Relaxed structures: Pt5Sn

Films of Pt5Sn were cut with (010) or (100) faces. Each has the bulk's composition, and bare surfaces. The in-plane lattice was held at the bulk's, and all atoms relaxed.

Pt5Sn (Cmmm), relaxed in r2SCAN+SOC:
{"group": "Cmmm", "cell": {"a": 4.012, "b": 11.935, "c": 3.997}, "sites": [["Pt", "2a", 0, 0, 0], ["Pt", "4i", 0, 0.3314, 0], ["Pt", "4j", 0, 0.1648, 0.5], ["Sn", "2c", 0, 0.5, 0.5]]}

The (010) surface of Pt5Sn (Cmmm), 11.9 Å film, relaxed in r2SCAN:
12
Lattice="4.0011 0 0 0 4.0253 0 0 0 22.947" pbc="T T F"
Pt 0 0 6.616
Pt 2.001 2.013 6.629
Sn 2.001 0 8.487
Pt 0 2.013 8.537
Pt 0 0 10.514
Pt 2.001 2.013 10.454
Pt 0 2.013 12.433
Pt 2.001 0 12.493
Pt 0 0 14.41
Sn 2.001 2.013 14.46
Pt 2.001 0 16.318
Pt 0 2.013 16.331

The (010) surface of Pt5Sn (Cmmm), 11.9 Å film, relaxed in PBEsol:
12
Lattice="3.9782 0 0 0 3.9991 0 0 0 22.947" pbc="T T F"
Pt 0 0 6.626
Pt 1.989 2 6.637
Sn 1.989 0 8.498
Pt 0 2 8.544
Pt 0 0 10.517
Pt 1.989 2 10.466
Pt 0 2 12.43
Pt 1.989 0 12.481
Pt 0 0 14.403
Sn 1.989 2 14.449
Pt 1.989 0 16.31
Pt 0 2 16.321

The (010) surface of Pt5Sn (Cmmm), 11.9 Å film, relaxed in r2SCAN+SOC:
12
Lattice="3.9966 0 0 0 4.0118 0 0 0 22.947" pbc="T T F"
Pt 0 0 6.594
Pt 1.998 2.006 6.601
Sn 1.998 0 8.477
Pt 0 2.006 8.517
Pt 0 0 10.509
Pt 1.998 2.006 10.456
Pt 0 2.006 12.438
Pt 1.998 0 12.491
Pt 0 0 14.43
Sn 1.998 2.006 14.47
Pt 1.998 0 16.346
Pt 0 2.006 16.353

The (100) surface of Pt5Sn (Cmmm), 10.0 Å film, relaxed in r2SCAN:
30
Lattice="11.8849 0 0 0 4.0011 0 0 0 20.993" pbc="T T F"
Sn 0 2.001 6.285
Pt 1.975 0 6.575
Pt 5.942 0 6.587
Pt 9.91 0 6.575
Pt 3.937 2.001 6.592
Pt 7.948 2.001 6.592
Sn 5.942 2.001 8.426
Pt 0 0 8.49
Pt 3.906 0 8.542
Pt 7.979 0 8.542
Pt 1.913 2.001 8.492
Pt 9.972 2.001 8.492
Pt 1.966 0 10.497
Pt 5.942 0 10.497
Pt 9.919 0 10.497
Sn 0 2.001 10.497
Pt 4.025 2.001 10.497
Pt 7.86 2.001 10.497
Pt 0 0 12.503
Pt 3.906 0 12.451
Pt 7.979 0 12.451
Pt 1.913 2.001 12.501
Pt 9.972 2.001 12.501
Sn 5.942 2.001 12.567
Pt 1.975 0 14.418
Pt 5.942 0 14.406
Pt 9.91 0 14.418
Pt 3.937 2.001 14.402
Pt 7.948 2.001 14.402
Sn 0 2.001 14.708

The (100) surface of Pt5Sn (Cmmm), 10.0 Å film, relaxed in PBEsol:
30
Lattice="11.8509 0 0 0 3.9782 0 0 0 20.993" pbc="T T F"
Sn 0 1.989 6.301
Pt 1.982 0 6.601
Pt 5.925 0 6.612
Pt 9.869 0 6.601
Pt 3.921 1.989 6.612
Pt 7.93 1.989 6.612
Sn 5.925 1.989 8.45
Pt 0 0 8.491
Pt 1.918 1.989 8.505
Pt 9.933 1.989 8.505
Pt 3.896 0 8.551
Pt 7.955 0 8.551
Pt 1.961 0 10.497
Pt 5.925 0 10.497
Pt 9.89 0 10.497
Sn 0 1.989 10.497
Pt 3.994 1.989 10.497
Pt 7.857 1.989 10.497
Pt 3.896 0 12.442
Pt 7.955 0 12.442
Pt 0 0 12.502
Pt 1.918 1.989 12.488
Sn 5.925 1.989 12.543
Pt 9.933 1.989 12.488
Pt 1.982 0 14.392
Pt 5.925 0 14.381
Pt 9.869 0 14.392
Pt 3.921 1.989 14.381
Pt 7.93 1.989 14.381
Sn 0 1.989 14.692

The (100) surface of Pt5Sn (Cmmm), 10.0 Å film, relaxed in r2SCAN+SOC:
30
Lattice="11.9352 0 0 0 3.9966 0 0 0 20.993" pbc="T T F"
Sn 0 1.998 6.299
Pt 1.987 0 6.592
Pt 5.968 0 6.592
Pt 9.949 0 6.592
Pt 3.951 1.998 6.596
Pt 7.984 1.998 6.596
Sn 5.968 1.998 8.433
Pt 0 0 8.495
Pt 3.925 0 8.537
Pt 8.01 0 8.537
Pt 1.933 1.998 8.5
Pt 10.002 1.998 8.5
Pt 1.986 0 10.497
Pt 5.968 0 10.497
Pt 9.949 0 10.497
Sn 0 1.998 10.497
Pt 4.036 1.998 10.497
Pt 7.899 1.998 10.497
Pt 0 0 12.498
Pt 3.925 0 12.456
Pt 8.01 0 12.456
Pt 1.933 1.998 12.494
Pt 10.002 1.998 12.494
Sn 5.968 1.998 12.56
Pt 1.987 0 14.401
Pt 5.968 0 14.401
Pt 9.949 0 14.401
Pt 3.951 1.998 14.397
Pt 7.984 1.998 14.397
Sn 0 1.998 14.694
